Relaxed structures: ZnIn2GeO6

In ZnIn2GeO6, one In atom in 8 (site 1 of 2) was replaced by Mg or Cd. All runs used one cell of 40 atoms, in which the atoms and the lattice relaxed.

ZnIn2GeO6 (R3), relaxed in r2SCAN+D3(BJ)-ATM:
{"group": "R3", "cell": {"a": 5.264, "c": 13.884}, "sites": [["Ge", "3a", 0, 0, 0.4765], ["In", "3a", 0, 0, 0.2636], ["In", "3a", 0, 0, 0.7713], ["O", "9b", 0.0062, 0.3806, 0.2101], ["O", "9b", 0.0598, 0.6864, 0.051], ["Zn", "3a", 0, 0, 0.9945]]}

Mg substituting for In (site 1 of 2) in ZnIn2GeO6 (R3), 1 in 8, spin-polarized, relaxed in r2SCAN:
{"group": "R3", "cell": {"a": 10.49, "c": 13.921}, "sites": [["Ge", "3a", 0, 0, 0.5245], ["Ge", "9b", 0.1699, 0.8293, 0.8567], ["In", "3a", 0, 0, 0.7381], ["In", "9b", 0.1665, 0.831, 0.0685], ["In", "9b", 0.1674, 0.3356, 0.5615], ["Mg", "3a", 0, 0, 0.2233], ["O", "9b", 0.0039, 0.3146, 0.7903], ["O", "9b", 0.0055, 0.8127, 0.7905], ["O", "9b", 0.0222, 0.8579, 0.4578], ["O", "9b", 0.0287, 0.684, 0.9486], ["O", "9b", 0.0312, 0.1864, 0.9495], ["O", "9b", 0.1473, 0.0098, 0.6167], ["O", "9b", 0.1644, 0.4752, 0.9479], ["O", "9b", 0.1648, 0.1458, 0.1235], ["Zn", "3a", 0, 0, 0.0144], ["Zn", "9b", 0.0052, 0.4995, 0.0023]]}

Mg substituting for In (site 1 of 2) in ZnIn2GeO6 (R3), 1 in 8, spin-polarized, relaxed in PBEsol:
{"group": "R3", "cell": {"a": 10.505, "c": 13.902}, "sites": [["Ge", "3a", 0, 0, 0.5241], ["Ge", "9b", 0.1698, 0.8295, 0.8567], ["In", "3a", 0, 0, 0.7388], ["In", "9b", 0.1664, 0.8311, 0.069], ["In", "9b", 0.1674, 0.3357, 0.5619], ["Mg", "3a", 0, 0, 0.2237], ["O", "9b", 0.0028, 0.3137, 0.7897], ["O", "9b", 0.0044, 0.8118, 0.7899], ["O", "9b", 0.023, 0.8577, 0.4572], ["O", "9b", 0.0284, 0.6837, 0.949], ["O", "9b", 0.0312, 0.1862, 0.9495], ["O", "9b", 0.1474, 0.0099, 0.617], ["O", "9b", 0.164, 0.1451, 0.1233], ["O", "9b", 0.1644, 0.4753, 0.9484], ["Zn", "3a", 0, 0, 0.0138], ["Zn", "9b", 0.0052, 0.4993, 0.0023]]}

Mg substituting for In (site 1 of 2) in ZnIn2GeO6 (R3), 1 in 8, spin-polarized, relaxed in r2SCAN+D3(BJ)-ATM:
{"group": "R3", "cell": {"a": 10.472, "c": 13.867}, "sites": [["Ge", "3a", 0, 0, 0.5244], ["Ge", "9b", 0.1698, 0.8294, 0.8566], ["In", "3a", 0, 0, 0.7384], ["In", "9b", 0.1666, 0.8311, 0.0688], ["In", "9b", 0.1674, 0.3355, 0.5621], ["Mg", "3a", 0, 0, 0.2235], ["O", "9b", 0.0036, 0.314, 0.7899], ["O", "9b", 0.0052, 0.8121, 0.7901], ["O", "9b", 0.0226, 0.858, 0.4575], ["O", "9b", 0.0289, 0.6838, 0.9485], ["O", "9b", 0.0314, 0.1862, 0.9493], ["O", "9b", 0.1475, 0.0102, 0.6166], ["O", "9b", 0.164, 0.4752, 0.9477], ["O", "9b", 0.1647, 0.1454, 0.123], ["Zn", "3a", 0, 0, 0.0146], ["Zn", "9b", 0.0051, 0.4995, 0.0033]]}

Cd substituting for In (site 1 of 2) in ZnIn2GeO6 (R3), 1 in 8, spin-polarized, relaxed in r2SCAN:
{"group": "R3", "cell": {"a": 10.563, "c": 13.893}, "sites": [["Cd", "3a", 0, 0, 0.2348], ["Ge", "3a", 0, 0, 0.5228], ["Ge", "9b", 0.0002, 0.5004, 0.5229], ["In", "3a", 0, 0, 0.7362], ["In", "9b", 0.1664, 0.3333, 0.0702], ["In", "9b", 0.1668, 0.3342, 0.5619], ["O", "9b", 0.0027, 0.8132, 0.7898], ["O", "9b", 0.0029, 0.3117, 0.7897], ["O", "9b", 0.0206, 0.8572, 0.456], ["O", "9b", 0.0297, 0.1838, 0.9493], ["O", "9b", 0.0297, 0.6861, 0.9481], ["O", "9b", 0.1459, 0.0089, 0.6152], ["O", "9b", 0.1493, 0.4607, 0.9494], ["O", "9b", 0.173, 0.1479, 0.1211], ["Zn", "3a", 0, 0, 0.0131], ["Zn", "9b", 0.1668, 0.8327, 0.338]]}

Cd substituting for In (site 1 of 2) in ZnIn2GeO6 (R3), 1 in 8, spin-polarized, relaxed in PBEsol:
{"group": "R3", "cell": {"a": 10.575, "c": 13.883}, "sites": [["Cd", "3a", 0, 0, 0.2342], ["Ge", "3a", 0, 0, 0.5227], ["Ge", "9b", 0, 0.5003, 0.5228], ["In", "3a", 0, 0, 0.7368], ["In", "9b", 0.1667, 0.3337, 0.0706], ["In", "9b", 0.1667, 0.3342, 0.5623], ["O", "9b", 0.0019, 0.8125, 0.7893], ["O", "9b", 0.0021, 0.3112, 0.7893], ["O", "9b", 0.0216, 0.857, 0.4557], ["O", "9b", 0.0294, 0.6858, 0.9485], ["O", "9b", 0.0296, 0.1839, 0.9496], ["O", "9b", 0.1461, 0.009, 0.6156], ["O", "9b", 0.1504, 0.4619, 0.9498], ["O", "9b", 0.1718, 0.1473, 0.1207], ["Zn", "3a", 0, 0, 0.0127], ["Zn", "9b", 0.1669, 0.833, 0.3376]]}

Cd substituting for In (site 1 of 2) in ZnIn2GeO6 (R3), 1 in 8, spin-polarized, relaxed in r2SCAN+D3(BJ)-ATM:
{"group": "R3", "cell": {"a": 10.545, "c": 13.843}, "sites": [["Cd", "3a", 0, 0, 0.2354], ["Ge", "3a", 0, 0, 0.5227], ["Ge", "9b", 0.0001, 0.5004, 0.5228], ["In", "3a", 0, 0, 0.7365], ["In", "9b", 0.1665, 0.3334, 0.0705], ["In", "9b", 0.1668, 0.3342, 0.5624], ["O", "9b", 0.0026, 0.8128, 0.7894], ["O", "9b", 0.0028, 0.3113, 0.7894], ["O", "9b", 0.0211, 0.8574, 0.4557], ["O", "9b", 0.0298, 0.1836, 0.9492], ["O", "9b", 0.0298, 0.6858, 0.948], ["O", "9b", 0.146, 0.0092, 0.6151], ["O", "9b", 0.149, 0.4605, 0.9494], ["O", "9b", 0.1727, 0.1476, 0.1208], ["Zn", "3a", 0, 0, 0.0139], ["Zn", "9b", 0.1669, 0.8327, 0.3385]]}
